Relaxed structures from a DFT study of interstitial Ru in ZrO2 (Pca21)

They can include metastable forms and reference structures, such as a clean host or a free molecule. Learned potentials proposed many of the starting structures, and made any amorphous part.

A periodic cell (O64RuZr32, charge +4, net moment 2 μB), relaxed in HSE06:
97
Lattice="10.5722 0 0 5.2861 -10.1442 0 5.2861 0 -10.1948" pbc="T T T"
Zr 18.733 -6.167 -10.181
Zr 10.759 -3.828 -10.179
Zr 10.718 -8.917 -10.124
Zr 8.036 -1.473 -10.055
Zr 13.506 -1.235 -10.134
Zr 16.582 -8.895 -10.04
Ru 13.95 -8.784 -9.995
O 12.594 -9.879 -9.076
O 15.129 -10.056 -9.026
O 12.041 -5.171 -8.879
O 17.337 -5.135 -8.875
O 14.694 -4.962 -8.904
O 9.415 -4.869 -8.884
O 15.067 -0.017 -8.869
O 17.773 -10.115 -8.84
O 6.274 -2.572 -8.668
O 13.937 -7.434 -8.612
O 8.748 -7.324 -8.517
O 11.424 -2.749 -8.474
O 8.789 -2.261 -8.373
O 14.093 -2.345 -8.413
O 11.356 -7.859 -8.312
O 16.75 -7.801 -8.314
Zr 10.39 -6.258 -7.619
Zr 15.744 -6.218 -7.609
Zr 7.811 -3.883 -7.594
Zr 13.052 -3.86 -7.579
Zr 10.496 -1.234 -7.551
Zr 5.152 -1.345 -7.475
Zr 18.499 -8.784 -7.383
Zr 13.031 -8.721 -7.213
O 14.372 -10.052 -6.38
O 6.445 -0.065 -6.404
O 9.093 -10.078 -6.266
O 6.456 -5.232 -6.332
O 11.742 -5.242 -6.328
O 9.089 -4.931 -6.316
O 14.422 -4.932 -6.343
O 11.734 -0.105 -6.342
O 14.806 -7.473 -6.127
O 9.607 -7.453 -6
O 7.031 -2.762 -5.989
O 12.389 -2.829 -5.901
O 9.764 -2.274 -5.877
O 17.604 -7.856 -5.759
O 4.441 -2.309 -5.813
O 12.261 -7.827 -5.632
Zr 15.919 -8.965 -5.112
Zr 10.68 -3.892 -5.05
Zr 8.044 -1.224 -5.091
Zr 10.6 -8.988 -5.001
Zr 8.063 -6.243 -5.01
Zr 13.351 -6.189 -5.022
Zr 5.419 -3.905 -5.033
Zr 13.3 -1.251 -5.029
O 14.587 -9.977 -3.823
O 11.961 -5.274 -3.778
O 6.703 -5.213 -3.782
O 9.36 -4.947 -3.785
O 14.617 -4.909 -3.807
O 6.654 -0.205 -3.841
O 11.91 -0.189 -3.846
O 9.279 -9.998 -3.723
O 13.975 -7.306 -3.365
O 11.304 -2.838 -3.35
O 8.647 -2.235 -3.372
O 5.971 -7.915 -3.327
O 8.668 -7.329 -3.316
O 6.011 -2.838 -3.298
O 3.37 -2.241 -3.296
O 11.246 -7.99 -3.224
Zr 7.645 -8.986 -2.671
Zr 13.063 -8.992 -2.594
Zr 13.024 -3.9 -2.573
Zr 5.104 -6.257 -2.516
Zr 10.426 -6.306 -2.52
Zr 7.774 -3.84 -2.535
Zr 5.118 -1.211 -2.505
Zr 10.39 -1.168 -2.53
O 6.502 -5.203 -1.251
O 3.859 -4.859 -1.27
O 9.166 -4.898 -1.272
O 1.084 -0.077 -1.277
O 8.882 -10.021 -1.225
O 14.38 -9.962 -1.228
O 11.757 -5.272 -1.23
O 6.512 -0.186 -1.246
O 12.66 -7.817 -0.871
O 12.44 -2.9 -0.869
O 7.283 -7.815 -0.799
O 7.22 -2.848 -0.76
O 9.845 -2.263 -0.832
O 9.881 -7.434 -0.659
O 4.653 -7.222 -0.742
O 4.514 -2.208 -0.749
Zr 8.043 -6.003 -0.015
Zr 10.755 -3.879 -0.009

A periodic cell (O64RuZr32, charge +3, net moment 1 μB), relaxed in HSE06:
97
Lattice="10.5722 0 0 5.2861 -10.1442 0 5.2861 0 -10.1948" pbc="T T T"
Zr 18.718 -6.192 -10.182
Zr 10.75 -3.851 -10.186
Zr 8.093 -1.367 -10.165
Zr 13.47 -1.227 -10.167
Zr 10.703 -8.936 -10.147
Zr 16.443 -8.925 -10.111
Ru 13.865 -8.731 -9.921
O 12.453 -9.985 -9.041
O 15.035 -10.044 -8.996
O 20.202 -10.078 -8.855
O 12.024 -5.194 -8.892
O 17.325 -5.18 -8.896
O 9.395 -4.871 -8.9
O 14.676 -4.907 -8.911
O 12.33 -0.055 -8.874
O 13.897 -7.341 -8.494
O 6.133 -2.713 -8.526
O 8.701 -7.292 -8.45
O 11.354 -2.808 -8.433
O 13.995 -2.272 -8.379
O 8.715 -2.223 -8.405
O 11.291 -7.892 -8.325
O 16.697 -7.858 -8.349
Zr 10.394 -6.248 -7.621
Zr 15.739 -6.231 -7.634
Zr 7.794 -3.871 -7.623
Zr 13.044 -3.87 -7.592
Zr 10.47 -1.227 -7.578
Zr 18.454 -8.879 -7.501
Zr 5.097 -1.31 -7.506
Zr 12.972 -8.829 -7.339
O 14.378 -10.017 -6.376
O 6.477 -5.252 -6.354
O 14.431 -4.91 -6.361
O 6.427 -0.119 -6.384
O 11.742 -0.144 -6.352
O 9.091 -10.033 -6.278
O 11.764 -5.248 -6.341
O 9.106 -4.907 -6.34
O 14.994 -7.366 -5.993
O 9.746 -7.346 -5.895
O 12.433 -2.857 -5.861
O 7.119 -2.82 -5.908
O 9.8 -2.248 -5.862
O 7.144 -7.92 -5.78
O 4.489 -2.271 -5.804
O 12.369 -7.884 -5.668
Zr 15.963 -8.954 -5.115
Zr 8.081 -6.254 -5.054
Zr 13.379 -6.211 -5.055
Zr 5.443 -3.916 -5.064
Zr 10.7 -3.896 -5.067
Zr 8.067 -1.212 -5.085
Zr 10.64 -8.962 -5.016
Zr 13.32 -1.235 -5.042
O 9.311 -9.991 -3.753
O 14.624 -9.971 -3.822
O 11.976 -5.275 -3.795
O 6.71 -5.226 -3.803
O 9.36 -4.93 -3.803
O 14.632 -4.904 -3.817
O 6.685 -0.191 -3.834
O 11.951 -0.19 -3.836
O 5.993 -7.924 -3.318
O 8.668 -7.306 -3.295
O 13.967 -7.285 -3.328
O 11.298 -2.856 -3.319
O 6.015 -2.846 -3.3
O 3.365 -2.224 -3.277
O 8.653 -2.212 -3.33
O 11.259 -7.983 -3.213
Zr 7.695 -8.982 -2.655
Zr 13.084 -8.979 -2.593
Zr 13.036 -3.905 -2.571
Zr 7.77 -3.85 -2.557
Zr 5.115 -6.26 -2.528
Zr 10.422 -6.284 -2.542
Zr 5.134 -1.204 -2.532
Zr 10.411 -1.171 -2.535
O 6.51 -5.209 -1.267
O 3.864 -4.871 -1.274
O 9.182 -4.873 -1.29
O 6.546 -0.207 -1.265
O 1.139 -0.107 -1.274
O 8.977 -9.981 -1.242
O 14.413 -9.95 -1.237
O 11.77 -5.277 -1.247
O 12.628 -7.859 -0.829
O 7.23 -7.806 -0.789
O 12.478 -2.904 -0.814
O 4.573 -2.201 -0.763
O 9.873 -2.224 -0.783
O 4.633 -7.236 -0.735
O 7.242 -2.876 -0.74
O 9.822 -7.366 -0.618
Zr 8.072 -6.001 -0.02
Zr 10.762 -3.879 -0.008

A periodic cell (O64RuZr32, charge +2), relaxed in HSE06:
97
Lattice="10.5722 0 0 5.2861 -10.1442 0 5.2861 0 -10.1948" pbc="T T T"
Zr 10.709 -8.929 -10.172
Zr 8.104 -1.348 -10.182
Zr 13.451 -1.216 -10.186
Zr 16.377 -8.939 -10.118
Ru 13.841 -8.722 -9.968
O 12.421 -9.996 -9.062
O 15 -10.078 -9.005
O 20.175 -10.063 -8.88
O 12.002 -5.201 -8.903
O 17.304 -5.192 -8.909
O 9.374 -4.875 -8.913
O 14.663 -4.886 -8.917
O 12.292 -0.08 -8.882
O 13.898 -7.284 -8.465
O 6.104 -2.734 -8.517
O 11.281 -7.885 -8.356
O 16.672 -7.868 -8.363
O 8.682 -7.284 -8.446
O 11.338 -2.82 -8.434
O 13.975 -2.255 -8.384
O 8.7 -2.232 -8.409
Zr 10.388 -6.241 -7.636
Zr 15.714 -6.231 -7.649
Zr 7.777 -3.877 -7.637
Zr 13.038 -3.872 -7.615
Zr 10.463 -1.22 -7.6
Zr 18.433 -8.89 -7.539
Zr 5.089 -1.296 -7.532
Zr 12.991 -8.83 -7.405
O 14.38 -10.005 -6.389
O 6.469 -5.247 -6.362
O 11.757 -5.242 -6.354
O 9.102 -4.899 -6.352
O 14.419 -4.902 -6.367
O 6.431 -0.121 -6.408
O 11.746 -0.149 -6.361
O 9.093 -10.02 -6.31
O 15.021 -7.343 -5.969
O 9.764 -7.325 -5.895
O 12.441 -2.858 -5.865
O 7.129 -2.825 -5.908
O 9.806 -2.233 -5.859
O 7.156 -7.922 -5.809
O 4.499 -2.257 -5.82
O 12.386 -7.886 -5.709
Zr 15.97 -8.95 -5.125
Zr 8.073 -6.254 -5.071
Zr 13.373 -6.215 -5.067
Zr 5.44 -3.911 -5.072
Zr 10.698 -3.89 -5.08
Zr 8.066 -1.206 -5.101
Zr 13.322 -1.22 -5.062
Zr 10.651 -8.959 -5.046
O 6.686 -0.185 -3.851
O 9.319 -9.991 -3.793
O 14.619 -9.968 -3.836
O 11.977 -5.266 -3.809
O 6.713 -5.227 -3.811
O 9.358 -4.924 -3.812
O 14.636 -4.908 -3.823
O 11.954 -0.189 -3.84
O 5.975 -7.923 -3.352
O 8.66 -7.307 -3.32
O 13.948 -7.283 -3.328
O 11.286 -2.858 -3.322
O 6.007 -2.847 -3.31
O 3.356 -2.229 -3.302
O 8.639 -2.208 -3.333
O 11.258 -7.974 -3.246
Zr 7.692 -8.975 -2.633
Zr 13.067 -8.975 -2.595
Zr 7.761 -3.854 -2.551
Zr 13.03 -3.901 -2.574
Zr 10.399 -1.171 -2.552
Zr 5.114 -6.264 -2.536
Zr 10.4 -6.288 -2.55
Zr 5.119 -1.196 -2.549
O 8.976 -10.037 -1.299
O 14.405 -9.952 -1.256
O 11.75 -5.274 -1.261
O 6.477 -5.191 -1.277
O 3.837 -4.884 -1.283
O 9.148 -4.899 -1.289
O 6.531 -0.208 -1.28
O 1.125 -0.114 -1.287
O 7.16 -7.762 -0.888
O 12.598 -7.869 -0.83
O 12.469 -2.9 -0.813
O 4.566 -2.228 -0.789
O 9.859 -2.227 -0.793
O 9.817 -7.38 -0.674
O 4.598 -7.241 -0.748
O 7.233 -2.868 -0.744
Zr 13.405 -6.207 -0.002
Zr 8.044 -6.078 -0.011
Zr 5.451 -3.859 0
Zr 10.739 -3.887 -0.02

A periodic cell (O64RuZr32, charge +1, net moment 1 μB), relaxed in HSE06:
97
Lattice="10.5722 0 0 5.2861 -10.1442 0 5.2861 0 -10.1948" pbc="T T T"
Zr 10.702 -8.942 -10.163
Zr 18.69 -6.216 -10.191
Zr 10.723 -3.851 -10.183
Zr 13.418 -1.202 -10.186
Zr 16.293 -8.935 -10.126
Zr 8.069 -1.289 -10.144
Ru 13.806 -8.663 -9.998
O 14.821 -10.047 -8.932
O 19.996 -9.974 -8.897
O 11.995 -5.207 -8.904
O 17.295 -5.244 -8.915
O 9.37 -4.889 -8.911
O 14.646 -4.884 -8.912
O 12.143 -0.145 -8.878
O 6.743 -0.225 -8.845
O 11.266 -7.937 -8.375
O 8.661 -7.267 -8.4
O 13.871 -7.299 -8.426
O 6.029 -2.874 -8.399
O 11.317 -2.841 -8.393
O 8.678 -2.246 -8.381
O 13.961 -2.212 -8.373
O 16.636 -7.913 -8.35
Zr 18.408 -8.935 -7.582
Zr 10.403 -6.254 -7.632
Zr 15.7 -6.246 -7.647
Zr 7.764 -3.901 -7.628
Zr 13.053 -3.862 -7.616
Zr 5.133 -1.21 -7.627
Zr 10.445 -1.213 -7.598
Zr 12.966 -8.967 -7.491
O 14.395 -10.005 -6.357
O 6.478 -5.262 -6.366
O 11.773 -5.243 -6.36
O 9.127 -4.909 -6.359
O 14.423 -4.907 -6.37
O 11.772 -0.17 -6.359
O 9.132 -9.995 -6.336
O 6.452 -0.164 -6.313
O 9.827 -7.296 -5.86
O 15.095 -7.308 -5.912
O 7.207 -7.95 -5.806
O 12.445 -7.916 -5.778
O 7.204 -2.875 -5.836
O 12.486 -2.869 -5.837
O 4.558 -2.229 -5.836
O 9.848 -2.218 -5.825
Zr 15.996 -8.958 -5.122
Zr 8.091 -6.262 -5.08
Zr 13.384 -6.243 -5.084
Zr 5.445 -3.891 -5.092
Zr 10.725 -3.895 -5.079
Zr 8.081 -1.208 -5.066
Zr 13.38 -1.212 -5.083
Zr 10.696 -8.947 -5.037
O 9.352 -9.987 -3.799
O 14.65 -9.969 -3.817
O 12.008 -5.252 -3.818
O 6.726 -5.239 -3.81
O 9.363 -4.904 -3.817
O 14.659 -4.906 -3.822
O 6.718 -0.176 -3.803
O 11.985 -0.197 -3.829
O 5.984 -7.927 -3.361
O 11.295 -7.948 -3.254
O 8.68 -7.302 -3.321
O 13.954 -7.277 -3.311
O 11.288 -2.869 -3.286
O 6.01 -2.843 -3.3
O 3.37 -2.224 -3.3
O 8.653 -2.19 -3.276
Zr 7.708 -8.959 -2.629
Zr 13.083 -8.967 -2.572
Zr 7.757 -3.859 -2.558
Zr 13.046 -3.896 -2.563
Zr 5.133 -6.262 -2.539
Zr 10.415 -6.265 -2.544
Zr 5.119 -1.197 -2.533
Zr 10.419 -1.176 -2.533
O 9.007 -10.017 -1.288
O 14.417 -9.959 -1.26
O 6.471 -5.166 -1.278
O 11.783 -5.245 -1.271
O 3.849 -4.882 -1.275
O 9.148 -4.846 -1.287
O 6.525 -0.196 -1.264
O 1.158 -0.102 -1.261
O 7.13 -7.708 -0.956
O 12.583 -7.902 -0.78
O 1.906 -2.879 -0.77
O 4.562 -2.205 -0.754
O 4.583 -7.255 -0.742
O 9.905 -7.237 -0.71
O 7.224 -2.86 -0.729
O 9.883 -2.189 -0.725
Zr 8.052 -6.072 -0.014
Zr 10.742 -3.887 0

A periodic cell (O64RuZr32), relaxed in HSE06:
97
Lattice="10.5722 0 0 5.2861 -10.1442 0 5.2861 0 -10.1948" pbc="T T T"
Zr 18.704 -6.228 -10.188
Zr 16.049 -3.873 -10.191
Zr 10.711 -3.828 -10.185
Zr 10.807 -8.964 -10.134
Zr 16.28 -8.927 -10.149
Zr 8.048 -1.171 -10.127
Ru 13.799 -8.615 -10.027
O 14.757 -10.01 -8.926
O 19.946 -9.953 -8.909
O 17.291 -5.266 -8.922
O 11.984 -5.218 -8.909
O 9.364 -4.882 -8.911
O 14.632 -4.878 -8.918
O 12.097 -0.164 -8.892
O 6.59 -0.395 -8.789
O 16.622 -7.927 -8.354
O 8.646 -7.253 -8.372
O 13.86 -7.292 -8.434
O 11.292 -2.856 -8.374
O 8.648 -2.227 -8.36
O 13.928 -2.211 -8.375
O 11.243 -7.97 -8.338
O 5.974 -2.955 -8.334
Zr 15.692 -6.25 -7.657
Zr 12.95 -9.037 -7.59
Zr 18.397 -8.952 -7.608
Zr 10.395 -6.252 -7.631
Zr 7.751 -3.898 -7.633
Zr 13.041 -3.872 -7.618
Zr 5.083 -1.231 -7.619
Zr 10.421 -1.206 -7.61
O 14.397 -10.003 -6.366
O 6.479 -5.278 -6.363
O 11.772 -5.248 -6.362
O 9.13 -4.911 -6.363
O 14.415 -4.916 -6.372
O 11.771 -0.178 -6.372
O 9.128 -10.002 -6.346
O 6.456 -0.188 -6.305
O 15.118 -7.299 -5.904
O 7.225 -7.963 -5.809
O 12.474 -7.934 -5.805
O 9.842 -7.29 -5.849
O 7.214 -2.895 -5.81
O 12.487 -2.873 -5.835
O 4.55 -2.244 -5.803
O 9.855 -2.213 -5.819
Zr 16.002 -8.961 -5.138
Zr 10.73 -8.946 -5.055
Zr 8.097 -6.267 -5.087
Zr 13.388 -6.269 -5.084
Zr 5.447 -3.91 -5.084
Zr 10.73 -3.894 -5.08
Zr 8.079 -1.203 -5.077
Zr 13.381 -1.212 -5.081
O 9.363 -9.982 -3.813
O 14.658 -9.97 -3.83
O 6.739 -5.243 -3.804
O 12.025 -5.242 -3.82
O 9.367 -4.897 -3.821
O 14.675 -4.915 -3.809
O 6.728 -0.175 -3.801
O 11.99 -0.193 -3.839
O 5.991 -7.929 -3.374
O 11.318 -7.941 -3.272
O 8.692 -7.297 -3.322
O 13.965 -7.281 -3.298
O 11.289 -2.871 -3.284
O 6.003 -2.844 -3.289
O 3.363 -2.206 -3.281
O 8.65 -2.181 -3.27
Zr 7.72 -8.952 -2.641
Zr 13.099 -8.975 -2.568
Zr 7.759 -3.849 -2.557
Zr 5.15 -6.276 -2.514
Zr 10.434 -6.257 -2.544
Zr 13.052 -3.883 -2.536
Zr 5.118 -1.191 -2.532
Zr 10.421 -1.177 -2.538
O 9.055 -9.957 -1.296
O 14.443 -9.967 -1.28
O 11.81 -5.227 -1.277
O 6.475 -5.144 -1.275
O 3.861 -4.878 -1.265
O 9.156 -4.821 -1.292
O 6.539 -0.191 -1.274
O 1.188 -0.128 -1.285
O 7.131 -7.688 -0.989
O 12.598 -7.915 -0.775
O 4.6 -7.261 -0.711
O 9.974 -7.177 -0.734
O 1.904 -2.848 -0.746
O 7.218 -2.847 -0.721
O 4.554 -2.171 -0.74
O 9.88 -2.181 -0.715
Zr 8.066 -6.06 -0.019
Zr 8.133 -1.177 -0.003

A periodic cell (O64RuZr32, charge -1, net moment 1 μB), relaxed in HSE06:
97
Lattice="10.5722 0 0 5.2861 -10.1442 0 5.2861 0 -10.1948" pbc="T T T"
Zr 16.184 -8.965 -10.178
Zr 18.67 -6.254 -10.176
Zr 13.323 -6.051 -10.17
Zr 16.033 -3.877 -10.187
Zr 10.679 -3.829 -10.167
Zr 8.043 -1.146 -10.157
Zr 10.854 -8.967 -10.107
Ru 13.667 -8.544 -10.064
O 14.671 -9.999 -8.933
O 19.91 -9.954 -8.918
O 17.258 -5.273 -8.911
O 11.944 -5.229 -8.882
O 9.327 -4.883 -8.896
O 14.6 -4.846 -8.912
O 12.028 -0.187 -8.908
O 6.566 -0.412 -8.792
O 16.575 -7.955 -8.365
O 8.627 -2.229 -8.364
O 13.896 -2.2 -8.353
O 11.19 -7.977 -8.268
O 8.604 -7.245 -8.34
O 13.88 -7.197 -8.276
O 5.948 -2.96 -8.324
O 11.265 -2.868 -8.345
Zr 12.935 -9.001 -7.603
Zr 18.356 -8.967 -7.636
Zr 15.661 -6.263 -7.644
Zr 10.362 -6.244 -7.608
Zr 7.723 -3.899 -7.629
Zr 13.024 -3.876 -7.601
Zr 5.064 -1.224 -7.619
Zr 10.384 -1.201 -7.622
O 9.114 -9.993 -6.362
O 14.389 -9.998 -6.377
O 11.763 -0.194 -6.38
O 6.47 -5.274 -6.339
O 11.755 -5.249 -6.343
O 9.108 -4.905 -6.349
O 14.406 -4.897 -6.344
O 6.448 -0.184 -6.309
O 7.217 -7.971 -5.829
O 12.476 -7.939 -5.764
O 9.836 -7.272 -5.813
O 15.132 -7.284 -5.843
O 7.199 -2.889 -5.807
O 12.478 -2.882 -5.812
O 4.547 -2.238 -5.792
O 9.843 -2.211 -5.812
Zr 16 -8.97 -5.138
Zr 10.721 -8.945 -5.063
Zr 8.073 -6.278 -5.078
Zr 13.393 -6.273 -5.065
Zr 5.434 -3.919 -5.063
Zr 10.719 -3.896 -5.066
Zr 8.066 -1.194 -5.088
Zr 13.375 -1.207 -5.087
O 9.355 -9.996 -3.849
O 14.641 -9.976 -3.838
O 6.742 -5.261 -3.779
O 12.019 -5.25 -3.805
O 9.359 -4.907 -3.812
O 14.682 -4.938 -3.78
O 6.713 -0.183 -3.803
O 11.98 -0.205 -3.836
O 5.979 -7.946 -3.396
O 11.293 -7.957 -3.251
O 8.677 -7.313 -3.314
O 13.949 -7.285 -3.253
O 5.996 -2.873 -3.279
O 11.271 -2.886 -3.266
O 3.352 -2.223 -3.286
O 8.63 -2.19 -3.274
Zr 7.718 -8.969 -2.603
Zr 13.081 -8.984 -2.554
Zr 5.159 -6.321 -2.466
Zr 10.409 -6.267 -2.536
Zr 7.742 -3.854 -2.539
Zr 13.05 -3.894 -2.52
Zr 5.113 -1.186 -2.55
Zr 10.401 -1.181 -2.546
O 9.158 -10.019 -1.357
O 14.439 -9.981 -1.294
O 11.786 -5.246 -1.266
O 6.445 -5.124 -1.252
O 9.14 -4.837 -1.286
O 1.193 -0.18 -1.297
O 6.543 -0.211 -1.279
O 3.833 -4.897 -1.244
O 7.031 -7.652 -1.064
O 12.551 -7.946 -0.749
O 4.557 -7.266 -0.666
O 9.928 -7.197 -0.721
O 1.896 -2.865 -0.729
O 7.207 -2.853 -0.697
O 4.541 -2.191 -0.736
O 9.859 -2.192 -0.713
Zr 8.118 -1.171 -0.005

A periodic cell (O64RuZr32, charge -2), relaxed in HSE06:
97
Lattice="10.5722 0 0 5.2861 -10.1442 0 5.2861 0 -10.1948" pbc="T T T"
Zr 16.16 -8.948 -10.181
Zr 18.662 -6.249 -10.166
Zr 10.684 -3.841 -10.159
Zr 8.017 -1.167 -10.19
Zr 10.896 -8.958 -10.126
Zr 13.326 -6.165 -10.03
O 14.608 -9.917 -8.991
O 19.898 -9.95 -8.94
O 17.256 -5.262 -8.895
O 9.311 -4.863 -8.881
O 14.608 -4.836 -8.883
O 11.997 -0.192 -8.921
O 11.916 -5.233 -8.844
O 6.571 -0.386 -8.828
O 16.546 -7.957 -8.352
O 8.632 -2.196 -8.363
O 8.585 -7.226 -8.316
O 5.957 -2.94 -8.342
O 11.269 -2.858 -8.328
O 13.898 -2.192 -8.342
O 11.159 -7.984 -8.215
O 13.858 -7.029 -8.008
Zr 18.356 -8.968 -7.652
Zr 12.972 -8.896 -7.68
Zr 10.374 -1.176 -7.657
Zr 10.353 -6.228 -7.591
Zr 15.68 -6.237 -7.588
Zr 7.721 -3.877 -7.628
Zr 13.031 -3.878 -7.589
Zr 5.083 -1.199 -7.637
O 9.132 -9.975 -6.388
O 14.415 -9.967 -6.429
O 11.786 -0.2 -6.412
O 6.49 -5.246 -6.311
O 11.76 -5.239 -6.325
O 9.11 -4.891 -6.336
O 14.436 -4.837 -6.294
O 6.481 -0.154 -6.345
O 7.232 -7.973 -5.848
O 9.854 -7.252 -5.79
O 15.187 -7.245 -5.766
O 7.203 -2.863 -5.822
O 12.492 -2.884 -5.8
O 4.579 -2.21 -5.788
O 9.86 -2.191 -5.83
O 12.505 -7.945 -5.721
Zr 16.011 -8.983 -5.161
Zr 10.74 -8.944 -5.085
Zr 8.081 -6.283 -5.062
Zr 13.423 -6.271 -5.062
Zr 10.723 -3.886 -5.061
Zr 8.074 -1.169 -5.13
Zr 13.393 -1.2 -5.107
Zr 5.442 -3.904 -5.028
O 9.365 -10.011 -3.886
O 14.626 -9.979 -3.873
O 11.962 -0.242 -3.874
O 6.768 -5.271 -3.752
O 12.034 -5.264 -3.798
O 14.705 -4.953 -3.753
O 9.376 -4.917 -3.803
O 6.712 -0.198 -3.821
O 5.964 -7.968 -3.44
O 8.684 -7.328 -3.323
O 6.003 -2.897 -3.253
O 11.269 -2.909 -3.264
O 3.361 -2.25 -3.309
O 8.618 -2.218 -3.306
O 11.282 -7.978 -3.228
O 13.951 -7.284 -3.214
Zr 7.698 -8.99 -2.622
Zr 13.075 -8.983 -2.564
Zr 5.119 -1.196 -2.569
Zr 10.374 -1.201 -2.582
Zr 10.396 -6.274 -2.532
Zr 7.763 -3.886 -2.493
Zr 13.063 -3.915 -2.522
Zr 5.198 -6.36 -2.422
O 9.149 -10.112 -1.415
O 14.42 -10.001 -1.324
O 11.782 -5.274 -1.257
O 9.142 -4.893 -1.26
O 1.151 -0.243 -1.337
O 6.53 -0.204 -1.283
O 6.94 -7.62 -1.188
O 6.434 -5.119 -1.223
O 3.827 -4.905 -1.23
O 12.558 -7.958 -0.723
O 9.928 -7.223 -0.699
O 12.457 -2.896 -0.738
O 7.204 -2.846 -0.686
O 4.538 -2.217 -0.732
O 9.833 -2.224 -0.737
O 4.547 -7.255 -0.621
Ru 8.301 -8.607 -0.093
Zr 10.727 -3.898 0.001
Zr 8.119 -1.169 -0.011

A periodic cell (O64RuZr32, charge +5, net moment 3 μB), relaxed in DD-RSH-CAM:
97
Lattice="10.5722 0 0 5.2861 -10.1442 0 5.2861 0 -10.1948" pbc="T T T"
Zr 16.032 -3.886 -10.16
Zr 10.734 -8.926 -10.108
Zr 18.757 -6.143 -10.131
Zr 13.273 -6.01 -10.112
Zr 10.761 -3.778 -10.144
Zr 7.982 -1.516 -10.083
Zr 13.566 -1.3 -10.102
Zr 16.841 -8.902 -9.967
Ru 14.051 -8.829 -10.004
O 12.686 -9.844 -9.101
O 15.228 -9.944 -9.05
O 14.756 -5.048 -8.899
O 15.244 -0.17 -8.938
O 17.987 -10.043 -8.824
O 12.085 -5.083 -8.808
O 17.409 -5.074 -8.834
O 9.479 -4.89 -8.846
O 6.354 -2.529 -8.738
O 13.975 -7.478 -8.636
O 11.515 -2.611 -8.588
O 8.797 -7.361 -8.534
O 14.213 -2.467 -8.51
O 8.862 -2.267 -8.451
O 11.395 -7.813 -8.36
O 16.817 -7.73 -8.297
Zr 10.393 -6.279 -7.569
Zr 7.842 -3.822 -7.551
Zr 15.756 -6.217 -7.544
Zr 13.063 -3.786 -7.507
Zr 5.204 -1.404 -7.442
Zr 10.519 -1.323 -7.425
Zr 13.028 -8.71 -7.211
Zr 18.504 -8.692 -7.245
O 14.325 -10.094 -6.365
O 16.959 -10.123 -6.366
O 6.407 -0.014 -6.405
O 9.077 -10.122 -6.264
O 6.398 -5.145 -6.285
O 11.682 -5.143 -6.279
O 9.023 -4.984 -6.282
O 14.337 -4.984 -6.326
O 14.741 -7.513 -6.151
O 6.86 -2.627 -6.108
O 12.153 -2.6 -6.084
O 9.497 -7.525 -6.04
O 9.582 -2.399 -5.971
O 14.828 -2.439 -5.932
O 17.506 -7.754 -5.723
O 12.162 -7.739 -5.732
Zr 15.866 -8.929 -5.068
Zr 7.989 -1.227 -5.074
Zr 10.59 -8.983 -4.993
Zr 13.311 -6.21 -4.997
Zr 5.357 -3.875 -4.991
Zr 10.616 -3.891 -5.009
Zr 13.274 -1.25 -5.019
Zr 8.022 -6.222 -4.933
O 11.911 -0.162 -3.859
O 14.581 -10.02 -3.81
O 14.617 -4.941 -3.786
O 6.656 -0.173 -3.845
O 9.281 -10.013 -3.714
O 11.966 -5.259 -3.737
O 6.706 -5.181 -3.727
O 9.384 -4.978 -3.743
O 11.362 -2.783 -3.455
O 8.682 -2.306 -3.455
O 14.019 -7.369 -3.435
O 6.046 -2.779 -3.365
O 3.409 -2.293 -3.384
O 11.283 -7.955 -3.281
O 5.995 -7.906 -3.287
O 8.689 -7.355 -3.305
Zr 7.646 -8.999 -2.657
Zr 13.075 -9.002 -2.597
Zr 13.034 -3.897 -2.56
Zr 5.108 -6.263 -2.475
Zr 10.454 -6.321 -2.491
Zr 7.791 -3.834 -2.489
Zr 5.121 -1.205 -2.483
Zr 10.39 -1.184 -2.529
O 3.829 -4.876 -1.25
O 1.056 -0.075 -1.288
O 6.486 -0.15 -1.251
O 8.835 -10.088 -1.216
O 14.356 -10.004 -1.222
O 11.718 -5.265 -1.183
O 6.469 -5.197 -1.18
O 9.116 -5.005 -1.232
O 12.676 -7.749 -0.928
O 12.369 -2.87 -0.949
O 9.795 -2.357 -0.928
O 4.655 -7.247 -0.752
O 7.185 -2.81 -0.823
O 4.458 -2.25 -0.812
O 7.356 -7.876 -0.736
O 9.951 -7.641 -0.66
